Relaxed structures: MgB2

In MgB2, one Mg atom in 8 was replaced by Cr or Nb. All runs used one cell of 24 atoms, in which the atoms and the lattice relaxed.

Cr substituting for Mg in MgB2 (P6/mmm), 1 in 8, spin-polarized, relaxed in r2SCAN:
{"group": "P6/mmm", "cell": {"a": 6.11, "c": 6.893}, "sites": [["B", "4h", "1/3", "2/3", 0.245], ["B", "12o", 0.1652, 0.3305, 0.2443], ["Cr", "1a", 0, 0, 0], ["Mg", "1b", 0, 0, 0.5], ["Mg", "3f", 0, 0.5, 0], ["Mg", "3g", 0, 0.5, 0.5]]}

Cr substituting for Mg in MgB2 (P6/mmm), 1 in 8, spin-polarized, relaxed in PBEsol:
{"group": "P6/mmm", "cell": {"a": 6.095, "c": 6.834}, "sites": [["B", "4h", "1/3", "2/3", 0.2438], ["B", "12o", 0.1649, 0.3299, 0.2423], ["Cr", "1a", 0, 0, 0], ["Mg", "1b", 0, 0, 0.5], ["Mg", "3f", 0, 0.5, 0], ["Mg", "3g", 0, 0.5, 0.5]]}

Nb substituting for Mg in MgB2 (P6/mmm), 1 in 8, relaxed in r2SCAN:
{"group": "P6/mmm", "cell": {"a": 6.136, "c": 6.964}, "sites": [["B", "4h", "1/3", "2/3", 0.2476], ["B", "12o", 0.1673, 0.3346, 0.2459], ["Mg", "1b", 0, 0, 0.5], ["Mg", "3f", 0, 0.5, 0], ["Mg", "3g", 0, 0.5, 0.5], ["Nb", "1a", 0, 0, 0]]}

Nb substituting for Mg in MgB2 (P6/mmm), 1 in 8, relaxed in PBEsol:
{"group": "P6/mmm", "cell": {"a": 6.125, "c": 6.931}, "sites": [["B", "4h", "1/3", "2/3", 0.2476], ["B", "12o", 0.1671, 0.3341, 0.2454], ["Mg", "1b", 0, 0, 0.5], ["Mg", "3f", 0, 0.5, 0], ["Mg", "3g", 0, 0.5, 0.5], ["Nb", "1a", 0, 0, 0]]}
